Computed properties of BaSrAl2F10 (Imm2)

This crystal was derived from BaBF5 (Amm2) by replacing 50% of the Ba by Sr in an ordered pattern, then replacing B by Al.

r2SCAN: meta-GGA DFT (VASP), gave the structure
HSE06: hybrid DFT (VASP), relaxed for itself
PBEsol: plane-wave DFT (VASP), relaxed for itself

Computing times, on virtual CPUs of a shared Intel Xeon server
Method | k-points | One run
r2SCAN (VASP) | 6×6×6 | 4.4 min on 12 CPUs
PBEsol (VASP) | 6×6×6 | 3.2 min on 8 CPUs
mBJ (VASP) | 6×6×6 | 5.4 min on 4 CPUs
HSE06 (VASP) | 3×3×3 | 8.4 min on 16 CPUs
One run is the wall time to compute the 14-atom cell from scratch, at fixed geometry with those k-points, plus any analysis of its bands, orbitals and charges, which differs between methods. Semilocal runs correct the energies, forces and stresses of HSE06 (VASP) for a coarse k-mesh, and a single run's time leaves them out.

A machine-learned potential finds that this structure, once disturbed, distorts and gains at least 84 meV per atom. The HSE06 k-mesh is coarse, which can put its gap about 0.05 eV off.

{"space_group": "Imm2 (No. 44)", "abc_angstrom": [5.194, 10.998, 7.298], "angles": [90, 90, 90], "sites": [["Al", "4d", 0, 0.2536, 0.4061], ["F", "2a", 0, 0, 0.6711], ["F", "2b", 0.5, 0, 0.1307], ["F", "4d", 0, 0.1157, 0.304], ["F", "4d", 0, 0.3834, 0.2879], ["F", "8e", 0.2324, 0.2425, 0.0326], ["Sr", "2a", 0, 0, 0], ["Ba", "2b", 0.5, 0, 0.4822]]}

Al has 4 F at 1.67 to 1.69 Å.

Band gap (eV): r2SCAN gives 6.38, HSE06 gives 7.64, PBEsol gives 5.45
Formation energy (eV/atom): r2SCAN gives −3.859, HSE06 gives −3.715, PBEsol gives −3.550
Volume per atom (Å³): r2SCAN gives 14.89, HSE06 gives 15.48, PBEsol gives 14.93
Harmonic-mean electron mass (m_e): r2SCAN gives 0.557, PBEsol gives 0.553

In r2SCAN the gap is nearly direct; the valence edge is mainly F p; the conduction edge is mainly F s and Al s.

At 0 K, the machine-learned potential PET-MAD-S 1.6+D3(BJ) finds it unstable, with imaginary vibration at the zone centre (down to 121i cm⁻¹).